Relaxed structures: W2S3Te

Sheets with different numbers of (001) layers were taken from layered W2S3Te, stacked as in the bulk. Indices refer to the conventional cell of the ordered crystal (Pmn21). On the hexagonal axes of the simpler crystal in which S and Te aren't told apart, (001) is of the type {0001}. Each sheet stands free in vacuum, and its atoms and in-plane lattice relaxed.

A sheet of W2S3Te (Pmn21), 3 layers, relaxed in PBE+D3(BJ):
18
Lattice="3.2417 0 0 0 5.5741 0 0 0 29.2868" pbc="T T F"
Te 1.621 0.435 6.46
S 0 3.223 6.87
W 1.621 2.326 8.412
W 0 5.046 8.424
S 1.621 0.445 9.92
S 0 3.204 9.991
Te 0 5.142 12.888
S 1.621 2.351 13.28
W 1.621 0.529 14.842
W 0 3.247 14.827
S 0 5.128 16.337
S 1.621 2.372 16.405
Te 1.621 0.436 19.299
S 0 3.223 19.696
W 1.621 2.325 21.244
W 0 5.049 21.254
S 1.621 0.441 22.757
S 0 3.211 22.817
